Relaxed structures: La2Li3AlSn4

In La2Li3AlSn4, every Sn atom was replaced by Ga, Ge or Pb. Each began in the structure of La2Li3AlSn4, and the atoms and the lattice relaxed within its symmetry.

La2Li3AlSn4 (P-4m2), relaxed in r2SCAN (VASP):
{"group": "P-4m2", "cell": {"a": 4.51, "c": 11.466}, "sites": [["Al", "1b", 0.5, 0.5, 0], ["La", "2g", 0, 0.5, 0.2585], ["Li", "1a", 0, 0, 0], ["Li", "2g", 0, 0.5, 0.631], ["Sn", "1c", 0.5, 0.5, 0.5], ["Sn", "1d", 0, 0, 0.5], ["Sn", "2g", 0, 0.5, 0.8568]]}

La2Li3AlGa4 (P-4m2), relaxed in PBEsol (VASP):
{"group": "P-4m2", "cell": {"a": 4.325, "c": 10.495}, "sites": [["Al", "1b", 0.5, 0.5, 0], ["Ga", "1c", 0.5, 0.5, 0.5], ["Ga", "1d", 0, 0, 0.5], ["Ga", "2g", 0, 0.5, 0.8626], ["La", "2g", 0, 0.5, 0.2514], ["Li", "1a", 0, 0, 0], ["Li", "2g", 0, 0.5, 0.6262]]}

La2Li3AlGe4 (P-4m2), relaxed in PBEsol (VASP):
{"group": "P-4m2", "cell": {"a": 4.199, "c": 10.695}, "sites": [["Al", "1b", 0.5, 0.5, 0], ["Ge", "1c", 0.5, 0.5, 0.5], ["Ge", "1d", 0, 0, 0.5], ["Ge", "2g", 0, 0.5, 0.8566], ["La", "2g", 0, 0.5, 0.2585], ["Li", "1a", 0, 0, 0], ["Li", "2g", 0, 0.5, 0.6279]]}

La2Li3AlPb4 (P-4m2), relaxed in PBEsol (VASP):
{"group": "P-4m2", "cell": {"a": 4.568, "c": 11.406}, "sites": [["Al", "1b", 0.5, 0.5, 0], ["La", "2g", 0, 0.5, 0.2543], ["Li", "1a", 0, 0, 0], ["Li", "2g", 0, 0.5, 0.6301], ["Pb", "1c", 0.5, 0.5, 0.5], ["Pb", "1d", 0, 0, 0.5], ["Pb", "2g", 0, 0.5, 0.8545]]}

La2Li3AlGe4 (P-4m2), held on the lattice of La2Li3AlSn4, relaxed in r2SCAN (VASP):
{"group": "P-4m2", "cell": {"a": 4.509, "c": 11.469}, "sites": [["Al", "1b", 0.5, 0.5, 0], ["Ge", "1c", 0.5, 0.5, 0.5], ["Ge", "1d", 0, 0, 0.5], ["Ge", "2g", 0, 0.5, 0.8572], ["La", "2g", 0, 0.5, 0.2647], ["Li", "1a", 0, 0, 0], ["Li", "2g", 0, 0.5, 0.6255]]}

La2Li3AlGe4 (P-4m2), held on the lattice of La2Li3AlSn4, relaxed in PBEsol (VASP):
{"group": "P-4m2", "cell": {"a": 4.458, "c": 11.34}, "sites": [["Al", "1b", 0.5, 0.5, 0], ["Ge", "1c", 0.5, 0.5, 0.5], ["Ge", "1d", 0, 0, 0.5], ["Ge", "2g", 0, 0.5, 0.8561], ["La", "2g", 0, 0.5, 0.2621], ["Li", "1a", 0, 0, 0], ["Li", "2g", 0, 0.5, 0.6256]]}
